Relaxed structures: CoNiAl2

Films of CoNiAl2 with (100) faces were cut to different thicknesses. Each has the bulk's composition, and bare surfaces. The in-plane lattice was held at the bulk's, and all atoms relaxed.

CoNiAl2 (P21), relaxed in PBEsol (VASP):
{"group": "P2_1", "cell": {"a": 4.563, "b": 4.558, "c": 4.569, "beta": 90.21}, "sites": [["Al", "2a", 0.1519, 0.6582, 0.5992], ["Al", "2a", 0.3409, 0.3452, 0.0884], ["Co", "2a", 0.1488, 0.8531, 0.1109], ["Ni", "2a", 0.3593, 0.1434, 0.5995]]}

The (100) surface of CoNiAl2 (P21), 4.6 Å film, relaxed in PBEsol (VASP):
8
Lattice="4.5584 0 0 0 4.569 0 0 0 16.2788" pbc="T T F"
Al 0.712 0.572 6.649
Ni 1.605 2.85 6.786
Al 3.852 2.779 7.276
Co 2.948 0.517 7.467
Co 0.668 4.083 8.812
Al 1.573 1.822 9.003
Ni 3.885 1.75 9.493
Al 2.991 4.028 9.63

The (100) surface of CoNiAl2 (P21), 9.1 Å film, relaxed in PBEsol (VASP):
16
Lattice="4.5584 0 0 0 4.569 0 0 0 20.8421" pbc="T T F"
Al 0.74 0.573 6.634
Ni 1.621 2.878 6.739
Al 3.86 2.756 7.334
Co 2.992 0.511 7.493
Co 0.615 4.103 8.836
Al 1.566 1.852 8.873
Al 2.947 4.177 9.689
Ni 3.895 1.85 9.753
Ni 1.615 2.767 11.089
Al 0.667 0.439 11.153
Co 2.894 0.513 12.006
Al 3.845 2.764 11.969
Co 0.712 4.105 13.349
Al 1.581 1.861 13.508
Ni 3.9 1.739 14.104
Al 3.019 4.043 14.208

The (100) surface of CoNiAl2 (P21), 13.7 Å film, relaxed in PBEsol (VASP):
24
Lattice="4.5584 0 0 0 4.569 0 0 0 25.4055" pbc="T T F"
Al 0.751 0.564 6.63
Ni 1.635 2.868 6.727
Al 3.874 2.75 7.336
Co 3.003 0.504 7.497
Co 0.631 4.101 8.835
Al 1.579 1.851 8.865
Al 2.962 4.179 9.696
Ni 3.908 1.854 9.755
Al 0.676 0.434 11.149
Ni 1.6 2.77 11.072
Co 2.917 0.533 12.025
Al 3.815 2.762 11.999
Al 1.536 1.87 13.407
Co 0.638 4.1 13.38
Ni 3.879 1.862 14.333
Al 2.955 4.198 14.257
Al 0.683 0.454 15.709
Ni 1.629 2.778 15.651
Al 3.858 2.781 16.54
Co 2.91 0.531 16.57
Co 0.724 4.128 17.908
Al 1.595 1.882 18.07
Ni 3.914 1.765 18.678
Al 3.03 4.068 18.776
